Relaxed structures: In3As2Sb

One point defect at a time was put into In3As2Sb: As vacancy (site 1 of 2); Sb vacancy; In-on-Sb antisite. The perfect cell has 24 atoms. Its lattice was held, and the atoms relaxed.

A neutral As vacancy (site 1 of 2) in In3As2Sb (P3m1), 24-atom cell, relaxed in PBEsol (VASP):
{"group": "P3m1", "cell": {"a": 8.819, "c": 10.814}, "sites": [["As", "1b", "1/3", "2/3", 0.3273], ["As", "3d", 0.0054, 0.5027, 0.6688], ["As", "3d", 0.3292, 0.1646, 0.3517], ["In", "1a", 0, 0, 0.7952], ["In", "1b", "1/3", "2/3", 0.5781], ["In", "1c", "2/3", "1/3", 0.2729], ["In", "3d", 0.0134, 0.5067, 0.9158], ["In", "3d", 0.1626, 0.3252, 0.2583], ["In", "3d", 0.3306, 0.1653, 0.6012], ["Sb", "1c", "2/3", "1/3", 0.0059], ["Sb", "3d", 0.1456, 0.2912, 0.9912]]}

A neutral Sb vacancy in In3As2Sb (P3m1), 24-atom cell, spin-polarized, relaxed in PBEsol (VASP):
{"group": "P3m1", "cell": {"a": 8.819, "c": 10.814}, "sites": [["As", "1b", "1/3", "2/3", 0.6644], ["As", "1c", "2/3", "1/3", 0.3466], ["As", "3d", 0.1708, 0.3417, 0.3326], ["As", "3d", 0.327, 0.1635, 0.6622], ["In", "1a", 0, 0, 0.2995], ["In", "1b", "1/3", "2/3", 0.916], ["In", "1c", "2/3", "1/3", 0.5968], ["In", "3d", 0.1679, 0.3357, 0.5809], ["In", "3d", 0.2728, 0.1364, 0.9086], ["In", "3d", 0.5049, 0.0098, 0.2509], ["Sb", "3d", 0.5077, 0.0154, 0.9898]]}

A neutral In-on-Sb antisite in In3As2Sb (P3m1), 24-atom cell, relaxed in PBEsol (VASP):
{"group": "P3m1", "cell": {"a": 8.819, "c": 10.814}, "sites": [["As", "1a", 0, 0, 0.3348], ["As", "1c", "2/3", "1/3", 0.6674], ["As", "3d", 0.1658, 0.3316, 0.6544], ["As", "3d", 0.5005, 0.001, 0.3418], ["In", "1a", 0, 0, 0.5776], ["In", "1b", "1/3", "2/3", 0.0148], ["In", "1b", "1/3", "2/3", 0.2662], ["In", "1c", "2/3", "1/3", 0.9103], ["In", "3d", 0.17, 0.3399, 0.8951], ["In", "3d", 0.3354, 0.1677, 0.2645], ["In", "3d", 0.5023, 0.0046, 0.5848], ["Sb", "3d", 0.3288, 0.1644, 0.0024]]}
